Relaxed structures: YGa4AlN6

In YGa4AlN6, every Al atom was replaced by B or Sc. Each began in the structure of YGa4AlN6, and the atoms and the lattice relaxed within its symmetry.

YGa4AlN6 (P3m1), relaxed in WC (GPAW):
{"group": "P3m1", "cell": {"a": 3.276, "c": 16.112}, "sites": [["Al", "1a", 0, 0, 0.5142], ["Ga", "1a", 0, 0, 0.154], ["Ga", "1a", 0, 0, 0.8317], ["Ga", "1c", "2/3", "1/3", 0.6705], ["Ga", "1c", "2/3", "1/3", 0.993], ["N", "1a", 0, 0, 0.2759], ["N", "1a", 0, 0, 0.632], ["N", "1a", 0, 0, 0.9549], ["N", "1c", "2/3", "1/3", 0.1162], ["N", "1c", "2/3", "1/3", 0.4788], ["N", "1c", "2/3", "1/3", 0.7937], ["Y", "1c", "2/3", "1/3", 0.335]]}

YGa4BN6 (P3m1), unstable to distortion according to a learned potential, relaxed in r2SCAN (our DFT code):
{"group": "P3m1", "cell": {"a": 3.191, "c": 15.656}, "sites": [["B", "1a", 0, 0, 0.5254], ["Ga", "1a", 0, 0, 0.1569], ["Ga", "1a", 0, 0, 0.826], ["Ga", "1c", "2/3", "1/3", 0.6601], ["Ga", "1c", "2/3", "1/3", 0.9915], ["N", "1a", 0, 0, 0.2793], ["N", "1a", 0, 0, 0.6212], ["N", "1a", 0, 0, 0.9502], ["N", "1c", "2/3", "1/3", 0.1157], ["N", "1c", "2/3", "1/3", 0.4931], ["N", "1c", "2/3", "1/3", 0.7846], ["Y", "1c", "2/3", "1/3", 0.346]]}

YGa4ScN6 (P3m1), relaxed in PBEsol (our DFT code):
{"group": "P3m1", "cell": {"a": 3.307, "c": 16.256}, "sites": [["Ga", "1a", 0, 0, 0.1494], ["Ga", "1a", 0, 0, 0.8366], ["Ga", "1c", "2/3", "1/3", 0.6804], ["Ga", "1c", "2/3", "1/3", 0.9932], ["N", "1a", 0, 0, 0.2682], ["N", "1a", 0, 0, 0.6438], ["N", "1a", 0, 0, 0.9572], ["N", "1c", "2/3", "1/3", 0.1137], ["N", "1c", "2/3", "1/3", 0.4671], ["N", "1c", "2/3", "1/3", 0.801], ["Sc", "1a", 0, 0, 0.5136], ["Y", "1c", "2/3", "1/3", 0.3258]]}

YGa4ScN6 (P3m1), relaxed in WC (GPAW):
{"group": "P3m1", "cell": {"a": 3.334, "c": 16.325}, "sites": [["Ga", "1a", 0, 0, 0.1509], ["Ga", "1a", 0, 0, 0.8359], ["Ga", "1c", "2/3", "1/3", 0.6787], ["Ga", "1c", "2/3", "1/3", 0.9935], ["N", "1a", 0, 0, 0.2711], ["N", "1a", 0, 0, 0.6414], ["N", "1a", 0, 0, 0.9575], ["N", "1c", "2/3", "1/3", 0.1151], ["N", "1c", "2/3", "1/3", 0.4671], ["N", "1c", "2/3", "1/3", 0.8002], ["Sc", "1a", 0, 0, 0.512], ["Y", "1c", "2/3", "1/3", 0.3264]]}

YGa4ScN6 (P3m1), held on the lattice of YGa4AlN6, relaxed in r2SCAN (our DFT code):
{"group": "P3m1", "cell": {"a": 3.25, "c": 16.038}, "sites": [["Ga", "1a", 0, 0, 0.1482], ["Ga", "1a", 0, 0, 0.8368], ["Ga", "1c", "2/3", "1/3", 0.6813], ["Ga", "1c", "2/3", "1/3", 0.9926], ["N", "1a", 0, 0, 0.2666], ["N", "1a", 0, 0, 0.6452], ["N", "1a", 0, 0, 0.957], ["N", "1c", "2/3", "1/3", 0.1129], ["N", "1c", "2/3", "1/3", 0.4672], ["N", "1c", "2/3", "1/3", 0.8015], ["Sc", "1a", 0, 0, 0.5149], ["Y", "1c", "2/3", "1/3", 0.3259]]}

YGa4ScN6 (P3m1), held on the lattice of YGa4AlN6, relaxed in PBEsol (our DFT code):
{"group": "P3m1", "cell": {"a": 3.247, "c": 16.018}, "sites": [["Ga", "1a", 0, 0, 0.1488], ["Ga", "1a", 0, 0, 0.8364], ["Ga", "1c", "2/3", "1/3", 0.6804], ["Ga", "1c", "2/3", "1/3", 0.9928], ["N", "1a", 0, 0, 0.2675], ["N", "1a", 0, 0, 0.6444], ["N", "1a", 0, 0, 0.957], ["N", "1c", "2/3", "1/3", 0.1134], ["N", "1c", "2/3", "1/3", 0.4673], ["N", "1c", "2/3", "1/3", 0.801], ["Sc", "1a", 0, 0, 0.5145], ["Y", "1c", "2/3", "1/3", 0.3266]]}
